Relaxed structures: TaIrGe

Biaxial strain was applied to TaIrGe in the (110) plane. Positive strain is tensile. Indices refer to the conventional cell of the ordered crystal (F-43m). The atoms and the rest of the lattice relaxed, so that the only stress is the imposed one.

TaIrGe (F-43m), +0.8% biaxial strain in the (110) plane, relaxed in r2SCAN (VASP):
{"group": "Imm2", "cell": {"a": 4.204, "b": 4.268, "c": 6.035}, "sites": [["Ge", "2a", 0, 0, 0.5016], ["Ir", "2b", 0, 0.5, 0.75], ["Ta", "2a", 0, 0, 0.9984]]}

TaIrGe (F-43m), +0.8% biaxial strain in the (110) plane, relaxed in PBEsol (Quantum ESPRESSO):
{"group": "Imm2", "cell": {"a": 4.182, "b": 4.247, "c": 6.006}, "sites": [["Ge", "2a", 0, 0, 0.4982], ["Ir", "2b", 0, 0.5, 0.2501], ["Ta", "2a", 0, 0, 0.0018]]}

TaIrGe (F-43m), +1.6% biaxial strain in the (110) plane, relaxed in r2SCAN (VASP):
{"group": "Imm2", "cell": {"a": 4.173, "b": 4.302, "c": 6.083}, "sites": [["Ge", "2a", 0, 0, 0.4967], ["Ir", "2b", 0, 0.5, 0.2501], ["Ta", "2a", 0, 0, 0.0032]]}

TaIrGe (F-43m), +1.6% biaxial strain in the (110) plane, relaxed in PBEsol (Quantum ESPRESSO):
{"group": "Imm2", "cell": {"a": 4.15, "b": 4.281, "c": 6.054}, "sites": [["Ge", "2a", 0, 0, 0.5037], ["Ir", "2b", 0, 0.5, 0.7498], ["Ta", "2a", 0, 0, 0.9965]]}

TaIrGe (F-43m), +2.4% biaxial strain in the (110) plane, relaxed in r2SCAN (VASP):
{"group": "Imm2", "cell": {"a": 4.142, "b": 4.335, "c": 6.131}, "sites": [["Ge", "2a", 0, 0, 0.5051], ["Ir", "2b", 0, 0.5, 0.7498], ["Ta", "2a", 0, 0, 0.9951]]}

TaIrGe (F-43m), +2.4% biaxial strain in the (110) plane, relaxed in PBEsol (Quantum ESPRESSO):
{"group": "Imm2", "cell": {"a": 4.117, "b": 4.315, "c": 6.102}, "sites": [["Ge", "2a", 0, 0, 0.5056], ["Ir", "2b", 0, 0.5, 0.7497], ["Ta", "2a", 0, 0, 0.9947]]}

TaIrGe (F-43m), +2.4% biaxial strain in the (110) plane, other dimensions held, relaxed in r2SCAN (VASP):
{"group": "Imm2", "cell": {"a": 4.234, "b": 4.335, "c": 6.131}, "sites": [["Ge", "2a", 0, 0, 0.5024], ["Ir", "2b", 0, 0.5, 0.7499], ["Ta", "2a", 0, 0, 0.9977]]}

TaIrGe (F-43m), +2.4% biaxial strain in the (110) plane, other dimensions held, relaxed in PBEsol (Quantum ESPRESSO):
{"group": "Imm2", "cell": {"a": 4.213, "b": 4.315, "c": 6.102}, "sites": [["Ge", "2a", 0, 0, 0.5026], ["Ir", "2b", 0, 0.5, 0.7499], ["Ta", "2a", 0, 0, 0.9976]]}
